Relaxed structures: BaSrTi2O6

Hydrostatic pressure was applied to BaSrTi2O6. The atoms and the lattice relaxed at each pressure.

BaSrTi2O6 (P4/mmm), at 1.5 GPa, relaxed in PBE (GPAW):
{"group": "P4/mmm", "cell": {"a": 5.624, "c": 3.971}, "sites": [["Ba", "1c", 0.5, 0.5, 0], ["O", "2f", 0, 0.5, 0], ["O", "4k", 0.2461, 0.2461, 0.5], ["Sr", "1a", 0, 0, 0], ["Ti", "2e", 0, 0.5, 0.5]]}

BaSrTi2O6 (P4/mmm), at 3 GPa, relaxed in PBE (GPAW):
{"group": "P4/mmm", "cell": {"a": 5.608, "c": 3.96}, "sites": [["Ba", "1c", 0.5, 0.5, 0], ["O", "2f", 0, 0.5, 0], ["O", "4k", 0.2461, 0.2461, 0.5], ["Sr", "1a", 0, 0, 0], ["Ti", "2e", 0, 0.5, 0.5]]}

BaSrTi2O6 (P4/mmm), at 6 GPa, relaxed in PBE (GPAW):
{"group": "P4/mmm", "cell": {"a": 5.578, "c": 3.938}, "sites": [["Ba", "1c", 0.5, 0.5, 0], ["O", "2f", 0, 0.5, 0], ["O", "4k", 0.2459, 0.2459, 0.5], ["Sr", "1a", 0, 0, 0], ["Ti", "2e", 0, 0.5, 0.5]]}
